Trigonal Mg6P3As from first principles

Mg6P3As was built from Zn6P3As (R-3m; itself made from Zn3P2 by substitution) by replacing Zn by Cd, then replacing Cd by Mg.

Structure relaxed by PBEsol in the program GPAW. Also run on that structure: MS2 (VASP) and PBE (Quantum ESPRESSO). Relaxed separately: the machine-learned potential PET-OMAD-S.

Computing times, on virtual CPUs of a shared server
Method | k-points | One run
PBEsol (GPAW) | 5×5×5 | 2.8 min on 2 CPUs
PBE (Quantum ESPRESSO) | 5×5×5 | not given
MS2 (VASP) | 5×5×5 | not given
PET-OMAD-S | n/a | under 1 s on 1 CPU
One run is the wall time to compute the 10-atom cell from scratch, at fixed geometry with those k-points, plus any analysis of its bands, orbitals and charges, which differs between methods.

A machine-learned potential finds that this structure, once disturbed, distorts and gains at least 11 meV per atom. The formation energy's elemental references include orthorhombic P.

data_Mg6P3As
_symmetry_space_group_name_H-M 'R-3m'
_symmetry_Int_Tables_number 166
_cell_length_a 8.585
_cell_length_b 8.585
_cell_length_c 10.279
_cell_angle_alpha 90
_cell_angle_beta 90
_cell_angle_gamma 120
loop_
_atom_site_label
_atom_site_fract_x
_atom_site_fract_y
_atom_site_fract_z
P1 0 0.5 0.5
Mg1 0.163 0.326 0.0868
As1 0 0 0.5

Property | Method and value
Band gap (eV) | PBEsol gives 0.47, MS2 gives 0.84, PBE gives 0.56
Formation energy (eV/atom) | PBEsol gives −0.466, PET-OMAD-S gives −0.463
Volume per atom (Å³) | PBEsol gives 21.87, PET-OMAD-S gives 21.80
Bulk modulus (GPa) | PET-OMAD-S gives 57
Harmonic-mean electron mass (m_e) | PBE gives 0.298
Harmonic-mean hole mass (m_e) | PBE gives 0.52
Highest TO phonon at Γ (cm⁻¹) | PBEsol gives 377, PET-OMAD-S gives 375

In PBEsol the gap is indirect; the valence edge is mainly As p and P p. Local-orbital PBE+D3(BJ) in the program CP2K disagrees on the harmonic-mean electron mass, giving 0.119 m_e.

At 0 K, PBEsol finds it unstable, with imaginary vibration at the zone centre (down to 51i cm⁻¹).